Relaxed structures: TaRu2

Films of TaRu2 were cut with (001) or (101) faces. Each has the bulk's composition, and bare surfaces. Indices refer to the conventional cell of the ordered crystal (I41/amd). On the cubic axes of the simpler crystal in which Ru and Ta aren't told apart, (001) is of the type {100} and (101) is of the type {610}. The in-plane lattice was held at the bulk's, and all atoms relaxed.

The (101) surface of TaRu2 (I41/amd), 7.6 Å film, relaxed in r2SCAN:
24
Lattice="12.4 0.009 0 -0.6008 3.8039 0 0 0 20.2178" pbc="T T F"
Ru 5.822 2.869 6.829
Ta 8.051 1.272 6.914
Ta 4.409 0.696 7.183
Ru 2.25 2.305 7.308
Ru 0.188 0.03 7.722
Ru 10.417 1.645 8.111
Ru 8.093 3.228 8.448
Ru 6.413 1.013 8.773
Ru 4.281 2.625 9.115
Ta 2.38 0.376 9.187
Ru 0.341 2.003 9.507
Ta 10.592 3.622 9.836
Ta 8.615 1.361 10.382
Ru 6.466 2.971 10.711
Ta 5.027 0.794 11.031
Ru 2.526 2.348 11.103
Ru 0.995 0.157 11.445
Ru 11.114 1.755 11.77
Ru 8.79 3.338 12.107
Ru 7.22 1.14 12.496
Ru 4.557 2.669 12.91
Ta 2.999 0.474 13.035
Ta 11.156 3.711 13.304
Ru 0.985 2.105 13.389

The (101) surface of TaRu2 (I41/amd), 7.6 Å film, relaxed in PBEsol:
24
Lattice="12.3036 0 0 -0.5988 3.7917 0 0 0 20.2178" pbc="T T F"
Ru 5.811 2.861 6.831
Ta 8.012 1.265 6.878
Ta 4.341 0.686 7.189
Ru 2.083 2.272 7.4
Ru 0.214 0.034 7.76
Ru 10.371 1.638 8.098
Ru 8.057 3.216 8.429
Ru 6.372 1.006 8.734
Ru 4.229 2.611 9.055
Ta 2.378 0.376 9.246
Ru 0.324 1.994 9.57
Ta 10.503 3.602 9.864
Ta 8.551 1.351 10.354
Ru 6.426 2.958 10.648
Ta 4.971 0.785 10.972
Ru 2.521 2.341 11.163
Ru 0.977 0.154 11.484
Ru 10.997 1.737 11.789
Ru 8.683 3.314 12.12
Ru 7.136 1.127 12.458
Ru 4.668 2.68 12.818
Ta 3.008 0.475 13.029
Ta 11.042 3.687 13.339
Ru 0.94 2.092 13.386
